Crystal record: W2Nb2Se7Te (P3m1)

W2Nb2Se7Te was modelled from W2Mo2Se7Te (P3m1; itself made from WSe2 by substitution) by replacing Mo by Nb.

Method
Structure relaxed by PBE+D3(BJ) in the program GPAW.

Computing times, on virtual CPUs of a shared server
Method | k-points | One run
PBE+D3(BJ) (GPAW) | 11×11×1 | 69 s on 8 CPUs
One run is the wall time to compute the 12-atom cell from scratch, at fixed geometry with those k-points, plus any analysis of its bands, orbitals and charges, which differs between methods.

The density of states is a broadened average over interpolated bands, and can be 20% or more from the value at the Fermi level itself.

Properties
Property | PBE+D3(BJ)
Formation energy (eV/atom) | −0.640
Volume per atom (Å³) | 20.89
Density of states within 0.4 eV of E_F (states/eV per atom) | 0.42

It has no band gap in PBE+D3(BJ), and the states at the Fermi level are mainly Nb d and Se p. The tight-binding model GFN1-xTB disagrees on the volume per atom, giving 18.33 Å³.

Structure
data_W2Nb2Se7Te
_symmetry_space_group_name_H-M 'P3m1'
_symmetry_Int_Tables_number 156
_cell_length_a 3.372
_cell_length_b 3.372
_cell_length_c 25.47
_cell_angle_alpha 90
_cell_angle_beta 90
_cell_angle_gamma 120
loop_
_atom_site_label
_atom_site_fract_x
_atom_site_fract_y
_atom_site_fract_z
Se1 0.3333 0.6667 0.4385
Se2 0.6667 0.3333 0.1933
Se3 0.3333 0.6667 0.309
Se4 0.6667 0.3333 0.0601
Se5 0.3333 0.6667 0.9452
Se6 0.6667 0.3333 0.6884
Se7 0.6667 0.3333 0.5552
Nb1 0.3333 0.6667 0.1267
Nb2 0.3333 0.6667 0.6218
Te1 0.3333 0.6667 0.8069
W1 0.6667 0.3333 0.3737
W2 0.6667 0.3333 0.8812